Computed properties of CuAgGeO3 (Pmm2)

CuAgGeO3 was derived from LiAgCO3 (Pm; itself made from Ag2CO3 by substitution) by replacing C by Ge, then replacing Li by Cu.

Structure relaxed by PBE in the program VASP. Relaxed separately: the machine-learned potential MACE-MPA-0.

Computing times, on virtual CPUs of a shared server
Method | k-points | One run
PBE (VASP) | 10×3×6 | 2.9 min on 8 CPUs
MACE-MPA-0 | n/a | under 1 s on 1 CPU
One run is the wall time to compute the 12-atom cell from scratch, at fixed geometry with those k-points, plus any analysis of its bands, orbitals and charges, which differs between methods.

A machine-learned potential finds that this structure, once disturbed, distorts and gains at least 28 meV per atom. The density of states is a broadened average over interpolated bands, and can be 20% or more from the value at the Fermi level itself. The orbitals' densities at the program's own Fermi level add up to more than the PBE density of states. Two such values in three are over 10% too low, and some by half. PBE often misses the gap of magnetic compounds like this one. The spins were started parallel, and another order may lie lower.

data_CuAgGeO3
_symmetry_space_group_name_H-M 'Pmm2'
_symmetry_Int_Tables_number 25
_cell_length_a 3.067
_cell_length_b 11.428
_cell_length_c 4.615
_cell_angle_alpha 90
_cell_angle_beta 90
_cell_angle_gamma 90
loop_
_atom_site_label
_atom_site_fract_x
_atom_site_fract_y
_atom_site_fract_z
Cu1 0.5 0.2079 0.7359
Ge1 0.5 0.5 0.7095
Ge2 0 0 0.3295
O1 0 0.1315 0.5335
O2 0.5 0.365 0.5269
O3 0 0.5 0.9368
O4 0.5 0 0.1121
Ag1 0 0.297 0.1597

Method | Formation energy (eV/atom) | Spin moment per atom (μB) | Volume per atom (Å³) | Density of states within 0.4 eV of E_F (states/eV per atom)
PBE | −0.811 | 0.02 | 13.48 | 0.24
MACE-MPA-0 | −0.953 | n/a | 13.41 | n/a

It has no band gap in PBE, and the states at the Fermi level are mainly Cu d and O p.

At 0 K, MACE-MPA-0 finds it unstable against strain.